Relaxed structures: Ti2Ta

In Ti2Ta, one Ti atom in 32 (site 1 of 8) was replaced by Nb, Ag or Hf. All runs used one cell of 48 atoms, in which the atoms and the lattice relaxed.

Ti2Ta (P21/m), relaxed in r2SCAN:
{"group": "P2_1/m", "cell": {"a": 8.557, "b": 4.472, "c": 11.591, "beta": 108.23}, "sites": [["Ta", "2e", 0.2593, 0.75, 0.3313], ["Ta", "2e", 0.2645, 0.75, 0.0867], ["Ta", "2e", 0.4004, 0.25, 0.7573], ["Ta", "2e", 0.406, 0.25, 0.2601], ["Ti", "2e", 0.0646, 0.25, 0.3339], ["Ti", "2e", 0.0678, 0.25, 0.5823], ["Ti", "2e", 0.0699, 0.25, 0.0843], ["Ti", "2e", 0.072, 0.25, 0.8345], ["Ti", "2e", 0.2635, 0.75, 0.5876], ["Ti", "2e", 0.2669, 0.75, 0.8383], ["Ti", "2e", 0.3988, 0.25, 0.5062], ["Ti", "2e", 0.4005, 0.25, 0.0065]]}

Ti2Ta (P21/m), relaxed in PBEsol:
{"group": "P2_1/m", "cell": {"a": 8.497, "b": 4.441, "c": 11.423, "beta": 108.88}, "sites": [["Ta", "2e", 0.2587, 0.75, 0.3288], ["Ta", "2e", 0.261, 0.75, 0.0801], ["Ta", "2e", 0.4016, 0.25, 0.7575], ["Ta", "2e", 0.4071, 0.25, 0.2614], ["Ti", "2e", 0.0674, 0.25, 0.3354], ["Ti", "2e", 0.0687, 0.25, 0.5845], ["Ti", "2e", 0.0721, 0.25, 0.0863], ["Ti", "2e", 0.0735, 0.25, 0.8377], ["Ti", "2e", 0.2627, 0.75, 0.5836], ["Ti", "2e", 0.267, 0.75, 0.8346], ["Ti", "2e", 0.4011, 0.25, 0.5076], ["Ti", "2e", 0.4023, 0.25, 0.0076]]}

Ti2Ta (P21/m), relaxed in HSE06:
{"group": "P2_1/m", "cell": {"a": 8.479, "b": 4.495, "c": 11.613, "beta": 107.39}, "sites": [["Ta", "2e", 0.2572, 0.75, 0.334], ["Ta", "2e", 0.2701, 0.75, 0.0962], ["Ta", "2e", 0.3967, 0.25, 0.7588], ["Ta", "2e", 0.4057, 0.25, 0.2615], ["Ti", "2e", 0.0565, 0.25, 0.3307], ["Ti", "2e", 0.0642, 0.25, 0.5773], ["Ti", "2e", 0.0685, 0.25, 0.0829], ["Ti", "2e", 0.0709, 0.25, 0.8299], ["Ti", "2e", 0.2636, 0.75, 0.5937], ["Ti", "2e", 0.2675, 0.75, 0.8467], ["Ti", "2e", 0.3963, 0.25, 0.5063], ["Ti", "2e", 0.3979, 0.25, 0.0063]]}

Nb substituting for Ti (site 1 of 8) in Ti2Ta (P21/m), 1 in 32, relaxed in r2SCAN:
48
Lattice="0 8.9445 0 8.5865 -4.4723 -0.004 -4.9139 0 -10.9744" pbc="T T T"
Ti -1.486 -1.118 -10.902
Ti -1.5 3.354 -10.909
Ta -2.967 1.114 -10.061
Ti 3.978 3.354 -10.073
Ta -2.967 5.595 -10.061
Ti 3.953 -1.118 -9.998
Ti 0.827 -1.118 -9.158
Ti 2.433 1.18 -9.177
Ti 0.731 3.354 -9.203
Ti 2.433 5.529 -9.177
Ta -0.665 1.103 -8.323
Ta -0.665 5.605 -8.323
Ta -2.351 3.354 -8.115
Ta -2.404 7.826 -8.14
Ta 4.681 -3.353 -7.369
Ta 4.681 1.117 -7.369
Ti 2.99 3.354 -7.284
Nb 3.067 -1.118 -7.227
Ti -0.072 3.354 -6.457
Ti -0.165 -1.118 -6.436
Ti 1.552 1.082 -6.417
Ti 1.552 5.627 -6.417
Ti -1.566 1.132 -5.554
Ti -1.566 5.577 -5.554
Ti 5.272 -1.118 -5.418
Ti 5.248 3.354 -5.419
Ti 2.093 -1.118 -4.568
Ti 3.776 1.107 -4.552
Ti 2.105 3.354 -4.579
Ti 3.776 5.602 -4.552
Ti 0.674 1.109 -3.661
Ti 0.674 5.6 -3.661
Ta -0.987 3.354 -3.632
Ta -1.023 7.826 -3.625
Ta 6.051 -3.353 -2.862
Ta 6.051 1.117 -2.862
Ta 4.34 -1.118 -2.675
Ta 4.328 3.354 -2.672
Ti 2.899 1.11 -1.791
Ti 1.235 3.354 -1.793
Ti 2.899 5.599 -1.791
Ti 1.21 7.826 -1.795
Ta 6.634 -1.118 -0.963
Ti -0.298 1.129 -0.923
Ta 6.641 3.354 -0.912
Ti -0.298 5.58 -0.923
Ti 5.169 1.107 -0.076
Ti 5.169 5.601 -0.076

Nb substituting for Ti (site 1 of 8) in Ti2Ta (P21/m), 1 in 32, relaxed in PBEsol:
48
Lattice="0 8.9 0 8.4946 -4.45 -0.0227 -4.8372 0 -10.7811" pbc="T T T"
Ti -1.434 -1.113 -10.705
Ti -1.456 3.338 -10.712
Ta -2.92 1.107 -9.94
Ti 3.966 3.338 -9.886
Ta -2.92 5.568 -9.94
Ti 3.944 -1.112 -9.817
Ti 2.428 -3.393 -9.067
Ti 2.428 1.168 -9.067
Ti 0.827 -1.113 -8.974
Ti 0.741 3.338 -9.02
Ta -0.645 1.102 -8.186
Ta -0.645 5.573 -8.186
Ta -2.307 3.338 -7.954
Ta -2.346 7.788 -7.982
Ta 4.645 -3.338 -7.28
Ta 4.645 1.113 -7.28
Ti 2.985 3.338 -7.167
Nb 3.049 -1.112 -7.103
Ti -0.134 -1.113 -6.29
Ti 1.554 1.088 -6.333
Ti -0.072 3.338 -6.306
Ti 1.554 5.587 -6.333
Ti -1.555 1.121 -5.478
Ti -1.555 5.554 -5.478
Ti 5.237 -1.113 -5.311
Ti 5.21 3.338 -5.33
Ti 2.097 -1.112 -4.476
Ti 3.751 1.105 -4.516
Ti 2.096 3.338 -4.483
Ti 3.751 5.57 -4.516
Ti 0.656 1.102 -3.622
Ti 0.656 5.573 -3.622
Ta -0.973 3.338 -3.542
Ta -1.007 7.788 -3.544
Ta 5.988 -3.337 -2.845
Ta 5.988 1.112 -2.845
Ta 4.31 -1.112 -2.629
Ta 4.299 3.338 -2.632
Ti 2.876 1.109 -1.801
Ti 2.876 5.566 -1.801
Ti 1.222 3.338 -1.741
Ti 1.208 7.788 -1.741
Ta 6.573 -1.113 -0.883
Ti -0.302 1.119 -0.933
Ta 6.581 3.338 -0.861
Ti -0.302 5.556 -0.933
Ti 5.105 1.106 -0.102
Ti 5.105 5.569 -0.102

Ag substituting for Ti (site 1 of 8) in Ti2Ta (P21/m), 1 in 32, relaxed in r2SCAN (doubtful: the cells may differ in a second way, such as a distortion that only some of them made, so their differences needn't come from the stated change):
48
Lattice="0 9.0968 0 8.4697 -4.5484 0.0209 -4.8788 0 -10.9223" pbc="T T T"
Ti -1.454 -1.137 -10.753
Ti -1.53 3.411 -10.764
Ti -4.485 7.96 -10.115
Ti 3.934 -1.137 -10.011
Ta -3.071 1.126 -9.924
Ta -3.071 5.696 -9.924
Ti 2.436 -3.496 -9.248
Ti 2.436 1.222 -9.248
Ti 0.727 -1.137 -9.037
Ti 0.713 3.411 -9.034
Ta -0.711 1.153 -8.275
Ta -0.711 5.67 -8.275
Ta -2.417 3.411 -8.053
Ta -2.297 7.96 -8.009
Ti 3.063 3.411 -7.375
Ag 2.918 -1.137 -7.281
Ta 4.586 -3.432 -7.218
Ta 4.586 1.157 -7.218
Ti 1.511 1.217 -6.476
Ti 1.511 5.606 -6.476
Ti -0.08 -1.137 -6.359
Ti -0.202 3.411 -6.351
Ti -1.558 1.111 -5.556
Ti -1.558 5.712 -5.556
Ti 5.154 -1.137 -5.268
Ti 5.159 3.411 -5.341
Ti 2.212 -1.137 -4.624
Ti 2.1 3.411 -4.632
Ti 3.655 1.179 -4.417
Ti 3.655 5.644 -4.417
Ti 0.664 1.129 -3.753
Ti 0.664 5.693 -3.753
Ta -1.015 7.96 -3.563
Ta -1.052 3.411 -3.547
Ta 5.965 -3.419 -2.846
Ta 5.965 1.144 -2.846
Ta 4.281 -1.137 -2.579
Ta 4.256 3.411 -2.571
Ti 1.301 -1.137 -1.903
Ti 1.246 3.411 -1.871
Ti 2.772 1.143 -1.697
Ti 2.772 5.679 -1.697
Ti -0.281 1.129 -1.03
Ti -0.281 5.694 -1.03
Ta 6.508 -1.137 -0.794
Ta 6.516 3.411 -0.822
Ti 5.108 1.158 -0.059
Ti 5.108 5.665 -0.059

Ag substituting for Ti (site 1 of 8) in Ti2Ta (P21/m), 1 in 32, relaxed in PBEsol:
48
Lattice="0 9.0466 0 8.3849 -4.5233 0 -4.8035 0 -10.7208" pbc="T T T"
Ti -1.488 3.392 -10.598
Ti -1.407 -1.131 -10.544
Ta -2.986 1.175 -9.886
Ta -2.986 5.61 -9.886
Ti -4.346 7.916 -9.784
Ti 3.846 -1.131 -9.746
Ti 2.409 1.243 -9.074
Ti 2.409 5.542 -9.074
Ti 0.735 3.392 -8.918
Ti 0.788 -1.131 -8.843
Ta -0.679 1.161 -8.156
Ta -0.679 5.624 -8.156
Ta -2.365 3.392 -7.859
Ta -2.209 7.916 -7.852
Ta 4.586 -3.45 -7.236
Ta 4.586 1.188 -7.236
Ti 3.008 3.392 -7.172
Ag 2.95 -1.131 -7.01
Ti 1.484 1.203 -6.347
Ti 1.484 5.582 -6.347
Ti -0.058 -1.131 -6.217
Ti -0.186 3.392 -6.204
Ti -1.58 1.125 -5.511
Ti -1.58 5.66 -5.511
Ti 5.155 3.392 -5.264
Ti 5.129 -1.131 -5.137
Ti 3.65 1.176 -4.456
Ti 2.084 3.392 -4.5
Ti 3.65 5.609 -4.456
Ti 2.106 -1.131 -4.406
Ti 0.629 1.166 -3.662
Ti 0.629 5.619 -3.662
Ta -0.934 7.916 -3.511
Ta -1.05 3.392 -3.449
Ta 5.883 -3.405 -2.859
Ta 5.883 1.143 -2.859
Ta 4.254 3.392 -2.577
Ta 4.227 -1.131 -2.526
Ti 2.807 1.172 -1.763
Ti 2.807 5.613 -1.763
Ti 1.27 7.916 -1.754
Ti 1.173 3.392 -1.734
Ti -0.326 1.144 -0.998
Ti -0.326 5.641 -0.998
Ta 6.557 3.392 -0.829
Ta 6.439 -1.131 -0.742
Ti 5.069 1.179 -0.114
Ti 5.069 5.606 -0.114

Ag substituting for Ti (site 1 of 8) in Ti2Ta (P21/m), 1 in 32, relaxed in HSE06 (doubtful: the cells may differ in a second way, such as a distortion that only some of them made, so their differences needn't come from the stated change):
48
Lattice="0 9.0601 0 8.4287 -4.53 0.0665 -4.9136 0 -11.0867" pbc="T T T"
Ti 0.165 1.166 -11.04
Ti 0.165 5.629 -11.04
Ti -1.504 -1.133 -10.899
Ti -1.601 3.398 -10.924
Ti -4.553 7.928 -10.356
Ti 3.852 -1.133 -10.186
Ta -3.137 1.115 -10.018
Ta -3.137 5.68 -10.018
Ti 2.399 -3.532 -9.358
Ti 2.399 1.267 -9.358
Ti 0.637 -1.133 -9.176
Ti 0.624 3.398 -9.203
Ta -0.75 1.156 -8.349
Ta -0.75 5.639 -8.349
Ta -2.46 3.398 -8.181
Ta -2.341 7.928 -8.12
Ag 2.82 -1.133 -7.502
Ti 3.013 3.398 -7.485
Ta 4.481 -3.389 -7.205
Ta 4.481 1.123 -7.205
Ti -0.139 -1.133 -6.498
Ti 1.509 1.174 -6.511
Ti -0.163 3.398 -6.523
Ti 1.509 5.621 -6.511
Ti -1.551 1.142 -5.581
Ti -1.551 5.653 -5.581
Ti 5.054 -1.133 -5.368
Ti 5.121 3.398 -5.413
Ti 2.162 -1.133 -4.761
Ti 2.053 3.398 -4.742
Ti 3.674 1.177 -4.391
Ti 3.674 5.618 -4.391
Ti 0.714 1.121 -3.753
Ti 0.714 5.674 -3.753
Ta -1.035 3.398 -3.616
Ta -1.009 7.928 -3.631
Ta 5.963 -3.402 -2.828
Ta 5.963 1.137 -2.828
Ta 4.168 -1.133 -2.634
Ta 4.162 3.398 -2.604
Ti 1.251 -1.133 -1.961
Ti 1.22 3.398 -1.933
Ti 2.782 1.13 -1.621
Ti 2.782 5.665 -1.621
Ti -0.268 1.131 -1.017
Ti -0.268 5.664 -1.017
Ta 6.382 -1.133 -0.829
Ta 6.436 3.398 -0.838

Hf substituting for Ti (site 1 of 8) in Ti2Ta (P21/m), 1 in 32, relaxed in r2SCAN (doubtful: the cells may differ in a second way, such as a distortion that only some of them made, so their differences needn't come from the stated change):
48
Lattice="0 9.077 0 8.4688 -4.5385 0.0437 -4.9075 0 -11.035" pbc="T T T"
Ti -1.507 -1.135 -10.958
Ti -1.522 3.404 -10.933
Ta -2.933 1.126 -10.188
Ta -2.933 5.682 -10.188
Ti 3.855 -1.135 -9.987
Ti 3.841 3.404 -9.957
Ti 0.791 -1.135 -9.364
Ti 0.784 3.404 -9.317
Ti 2.31 1.155 -9.078
Ti 2.31 5.653 -9.078
Ta -0.677 1.126 -8.402
Ta -0.677 5.682 -8.402
Ta -2.409 3.404 -8.152
Ta -2.387 7.942 -8.153
Ta 4.631 -3.444 -7.403
Ta 4.631 1.175 -7.403
Hf 2.882 -1.135 -7.186
Ti 2.892 3.404 -7.221
Ti -0.163 3.404 -6.562
Ti -0.118 -1.135 -6.549
Ti 1.361 1.189 -6.252
Ti 1.361 5.619 -6.252
Ti -1.615 1.11 -5.629
Ti -1.615 5.697 -5.629
Ti 5.187 -1.135 -5.398
Ti 5.092 3.404 -5.409
Ti 3.689 1.114 -4.62
Ti 3.689 5.694 -4.62
Ti 1.951 -1.135 -4.452
Ti 2.014 3.404 -4.457
Ta -0.937 3.404 -3.781
Ta -0.962 7.942 -3.743
Ti 0.59 1.139 -3.507
Ti 0.59 5.668 -3.507
Ta 5.934 -3.403 -2.888
Ta 5.934 1.134 -2.888
Ta 4.29 -1.135 -2.665
Ta 4.28 3.404 -2.644
Ti 2.895 1.127 -1.841
Ti 2.895 5.681 -1.841
Ti 1.208 3.404 -1.682
Ti 1.194 7.942 -1.679
Ta 6.654 -1.135 -1.057
Ta 6.62 3.404 -1.032
Ti -0.333 1.126 -0.801
Ti -0.333 5.682 -0.801
Ti 5.118 1.133 -0.117
Ti 5.118 5.675 -0.117

Hf substituting for Ti (site 1 of 8) in Ti2Ta (P21/m), 1 in 32, relaxed in PBEsol:
48
Lattice="0 8.8994 0 8.5153 -4.4497 -0.0325 -4.8363 0 -10.8017" pbc="T T T"
Ti -1.443 -1.112 -10.759
Ti -1.441 3.337 -10.737
Ta -2.897 1.111 -9.975
Ta -2.897 5.564 -9.975
Ti 3.985 -1.112 -9.919
Ti 3.981 3.337 -9.884
Ti 2.448 -3.354 -9.076
Ti 0.773 -1.112 -9.098
Ti 2.448 1.129 -9.076
Ti 0.802 3.337 -9.035
Ta -0.625 1.115 -8.206
Ta -0.625 5.559 -8.206
Ta -2.338 3.337 -7.981
Ta -2.3 7.787 -7.993
Ta 4.721 -3.38 -7.295
Ta 4.721 1.155 -7.295
Ti 3.028 3.337 -7.194
Hf 2.989 -1.112 -7.142
Ti -0.052 -1.112 -6.334
Ti 1.515 1.192 -6.28
Ti -0.146 3.337 -6.309
Ti 1.515 5.483 -6.28
Ti -1.547 1.086 -5.487
Ti -1.547 5.588 -5.487
Ti 5.213 3.337 -5.355
Ti 5.286 -1.112 -5.336
Ti 3.772 1.103 -4.557
Ti 3.772 5.572 -4.557
Ti 2.117 3.337 -4.464
Ti 2.047 -1.112 -4.435
Ti 0.65 1.128 -3.59
Ta -0.988 3.337 -3.55
Ti 0.65 5.546 -3.59
Ta -0.978 7.787 -3.548
Ta 6.003 -3.336 -2.858
Ta 6.003 1.111 -2.858
Ta 4.315 -1.112 -2.656
Ta 4.324 3.337 -2.643
Ti 2.898 1.115 -1.83
Ti 2.898 5.56 -1.83
Ti 1.221 3.337 -1.738
Ti 1.214 7.787 -1.731
Ta 6.602 -1.112 -0.912
Ti -0.306 1.107 -0.915
Ta 6.595 3.337 -0.902
Ti -0.306 5.567 -0.915
Ti 5.114 1.117 -0.116
Ti 5.114 5.558 -0.116
